Orthorhombic CaMg2CdSe4 from first principles

CaMg2CdSe4 was derived from CaMg2MnSe4 (I4/mmm) by replacing Mn by Cd.

Method
We optimised the atoms and lattice with plane-wave HSE06 in VASP, keeping the symmetry. For comparison we relaxed it with r2SCAN (VASP) and the machine-learned potential MACE-MPA-0.

Computing times, on virtual CPUs of a shared Intel Xeon server
Method | k-points | One run
HSE06 (VASP) | 2×2×2 | 9.1 min on 8 CPUs
r2SCAN (VASP) | 5×5×4 | 3.2 min on 16 CPUs
SCAN+rVV10 (VASP) | 5×5×4 | 8.9 min on 2 CPUs
MN15 (VASP) | 3×3×2 | 4.3 min on 16 CPUs
MACE-MPA-0 | n/a | under 1 s on 1 CPU
One run is the wall time to compute the 16-atom cell from scratch, at fixed geometry with those k-points, plus any analysis of its bands, orbitals and charges, which differs between methods. Semilocal runs correct the energies, forces and stresses of HSE06 (VASP) for a coarse k-mesh, and a single run's time leaves them out.

To within 0.02 Å, the relaxed crystal has the higher symmetry I4/mmm. In a test of crystals so near a higher symmetry, about one in twenty had stopped over 1 meV per atom short of its minimum. The HSE06 k-mesh is coarse, which can put its gap about 0.1 eV off.

Properties
Property | HSE06 | r2SCAN | MACE-MPA-0
Band gap (eV) | 2.00 | 1.66 | n/a
Formation energy (eV/atom) | −1.356 | −1.420 | −1.206
Volume per atom (Å³) | 22.71 | 22.78 | 23.23
Bulk modulus (GPa) | n/a | n/a | 57
Harmonic-mean electron mass (m_e) | n/a | 0.320 | n/a

In HSE06 the valence edge is mainly Se p. MN15 typically makes a semiconductor's gap 1.1 eV too wide. The hybrid MN15 in the program VASP disagrees on the band gap, giving 3.56 eV. Local-orbital LDA in the program SIESTA disagrees on the band gap, giving 1.11 eV.

Stability
At 0 K, MACE-MPA-0 finds no imaginary vibration in a supercell of 64 atoms.

Structure
The crystal is orthorhombic (Fmmm). Its 16-atom cell in POSCAR format:
CaMg2CdSe4
1.0
-2.8428 2.8428 -5.6193
2.8428 -2.8428 -5.6193
-5.6871 -5.6871 0
Mg Ca Cd Se
4 2 2 8
Direct
0 0.5 0.75
0.5 0 0.75
0.5 0 0.25
0 0.5 0.25
0 0 0
0.5 0.5 0.5
0.5 0.5 0
0 0 0.5
0.25 0.75 0.75
0.75 0.25 0.75
0.7435 0.7435 0
0.2565 0.2565 0
0.75 0.25 0.25
0.25 0.75 0.25
0.2435 0.2435 0.5
0.7565 0.7565 0.5